Relaxed structures: U2CoS5

Biaxial strain was applied to U2CoS5 in the (001) plane. Positive strain is tensile. Indices refer to the conventional cell of the ordered crystal (C2/c). The atoms and the rest of the lattice relaxed, so that the only stress is the imposed one.

U2CoS5 (C2/c), spin-polarized, relaxed in PBEsol:
{"group": "C2/c", "cell": {"a": 14.114, "b": 5.767, "c": 6.904, "beta": 96.94}, "sites": [["Co", "4d", 0.25, 0.25, 0.5], ["S", "4e", 0, 0.1141, 0.75], ["S", "8f", 0.0938, 0.376, 0.4255], ["S", "8f", 0.2247, 0.0852, 0.8064], ["U", "8f", 0.109, 0.1955, 0.082]]}

U2CoS5 (C2/c), spin-polarized, relaxed in HSE06 (doubtful):
{"group": "C2/c", "cell": {"a": 14.539, "b": 6.154, "c": 7.158, "beta": 97.95}, "sites": [["Co", "4d", 0.25, 0.25, 0.5], ["S", "4e", 0, 0.0862, 0.75], ["S", "8f", 0.0949, 0.3757, 0.4274], ["S", "8f", 0.2218, 0.0638, 0.8265], ["U", "8f", 0.1067, 0.2134, 0.0816]]}

U2CoS5 (C2/c), +1.5% biaxial strain in the (001) plane, spin-polarized, relaxed in PBEsol:
{"group": "C2/c", "cell": {"a": 14.326, "b": 5.853, "c": 6.829, "beta": 97.1}, "sites": [["Co", "4d", 0.25, 0.25, 0.5], ["S", "4e", 0, 0.1064, 0.75], ["S", "8f", 0.0936, 0.3802, 0.4265], ["S", "8f", 0.224, 0.0857, 0.8069], ["U", "8f", 0.1094, 0.1973, 0.0838]]}

U2CoS5 (C2/c), +1.5% biaxial strain in the (001) plane, spin-polarized, relaxed in HSE06:
{"group": "C2/c", "cell": {"a": 14.749, "b": 6.252, "c": 7.06, "beta": 98.17}, "sites": [["Co", "4d", 0.25, 0.25, 0.5], ["S", "4e", 0, 0.079, 0.75], ["S", "8f", 0.0959, 0.3783, 0.4292], ["S", "8f", 0.2211, 0.0619, 0.8265], ["U", "8f", 0.1071, 0.2154, 0.0824]]}

U2CoS5 (C2/c), +3% biaxial strain in the (001) plane, spin-polarized, relaxed in PBEsol:
{"group": "C2/c", "cell": {"a": 14.538, "b": 5.939, "c": 6.757, "beta": 97.27}, "sites": [["Co", "4d", 0.25, 0.25, 0.5], ["S", "4e", 0, 0.0987, 0.75], ["S", "8f", 0.0939, 0.3837, 0.4277], ["S", "8f", 0.2233, 0.0847, 0.8071], ["U", "8f", 0.1099, 0.1995, 0.085]]}

U2CoS5 (C2/c), +3% biaxial strain in the (001) plane, spin-polarized, relaxed in HSE06:
{"group": "C2/c", "cell": {"a": 14.967, "b": 6.344, "c": 6.97, "beta": 98.36}, "sites": [["Co", "4d", 0.25, 0.25, 0.5], ["S", "4e", 0, 0.0725, 0.75], ["S", "8f", 0.0972, 0.3805, 0.4306], ["S", "8f", 0.2203, 0.0599, 0.8265], ["U", "8f", 0.1077, 0.2168, 0.0827]]}

U2CoS5 (C2/c), +4.5% biaxial strain in the (001) plane, spin-polarized, relaxed in PBEsol:
{"group": "C2/c", "cell": {"a": 14.75, "b": 6.026, "c": 6.684, "beta": 97.47}, "sites": [["Co", "4d", 0.25, 0.25, 0.5], ["S", "4e", 0, 0.091, 0.75], ["S", "8f", 0.0949, 0.3866, 0.4289], ["S", "8f", 0.223, 0.0825, 0.8073], ["U", "8f", 0.1107, 0.2013, 0.0857]]}

U2CoS5 (C2/c), +4.5% biaxial strain in the (001) plane, other dimensions held, spin-polarized, relaxed in PBEsol:
{"group": "C2/c", "cell": {"a": 14.75, "b": 6.026, "c": 6.909, "beta": 97.25}, "sites": [["Co", "4d", 0.25, 0.25, 0.5], ["S", "4e", 0, 0.0922, 0.75], ["S", "8f", 0.0959, 0.387, 0.4233], ["S", "8f", 0.2222, 0.0823, 0.8089], ["U", "8f", 0.1104, 0.2015, 0.0852]]}
